HSbS2 (C2/m)

The starting structure is a calculated one from the Alexandria database (agm003612643).

VASP relaxed the cell in r2SCAN+D3(BJ), with PBE PAW potentials (H, S, Sb), a 520 eV cutoff, Gaussian smearing of 0.02 eV. A copy was also relaxed with the hybrid HSE06+D3 (VASP).

Computing times, on virtual CPUs of a shared Intel Xeon server
Method | k-points | One run
r2SCAN+D3(BJ) (VASP) | 7×4×7 | 4.6 min on 1 CPU
SCAN (VASP) | 7×4×7 | 5.8 min on 1 CPU
SCAN+rVV10 (VASP) | 7×4×7 | 2.8 min on 2 CPUs
HSE06+D3 (VASP) | 3×2×3 | 4 min on 1 CPU
ωB97X (VASP) | 4×3×4 | 4.3 min on 8 CPUs
One run is the wall time to compute the 8-atom cell from scratch, at fixed geometry with those k-points, plus any analysis of its bands, orbitals and charges, which differs between methods. Semilocal runs correct the energies, forces and stresses of HSE06+D3 (VASP) for a coarse k-mesh, and a single run's time leaves them out.

Spin-orbit coupling is left out of the properties listed below, though the crystal holds Sb. The formation energy's elemental references include the S8 molecule. Optical values are for the mean permittivity over polarisations, from direct transitions, broadened by 0.1 eV or more, and lack excitons, local fields and phonons. They have a k-mesh of their own (10×6×10), which can leave them a few per cent off. The onset of absorption is not the band gap. In tests on known crystals, it was typically 23% too low in PBEsol and 8% too low in r2SCAN. HSE06+D3 (VASP): In tests on layered crystals, this functional mostly had a layer's own lattice within 1%, but put the layers 2 to 3% too far apart. The HSE06+D3 k-mesh is coarse, which can put its gap about 0.1 eV off.

The crystal is monoclinic (C2/m). Its primitive cell in JSON:
{"lattice_angstrom": [[0.0, 3.8913, 0.0], [0.0065, 0.0, 5.9282], [7.2344, -1.9457, 0.7475]], "species": ["H", "H", "S", "S", "S", "S", "Sb", "Sb"], "fractional": [[0.4158, 0.9852, 0.8315], [0.5843, 0.0148, 0.1685], [0.1659, 0.6633, 0.3319], [0.8341, 0.3367, 0.6681], [0.4248, 0.7563, 0.8495], [0.5752, 0.2437, 0.1505], [0.205, 0.2558, 0.41], [0.795, 0.7442, 0.59]]}

At 0 K, rev-vdW-DF2 in the program VASP finds no imaginary vibration at the zone centre.

Property | r2SCAN+D3(BJ) | HSE06+D3
Band gap (eV) | 1.47 | 1.99
Formation energy (eV/atom) | −0.291 | n/a
Volume per atom (Å³) | 20.86 | 21.60
Onset of strong absorption (10 per μm), in eV | 2.57 | n/a

In r2SCAN+D3(BJ) the gap is indirect; the valence edge is mainly S p; the conduction edge is mainly S p and Sb p. ωB97X typically makes a semiconductor's gap 4.2 eV too wide. The hybrid ωB97X in the program VASP disagrees on the band gap, giving 6.42 eV. Local-orbital LDA in the program SIESTA disagrees on the volume per atom, giving 18.87 Å³.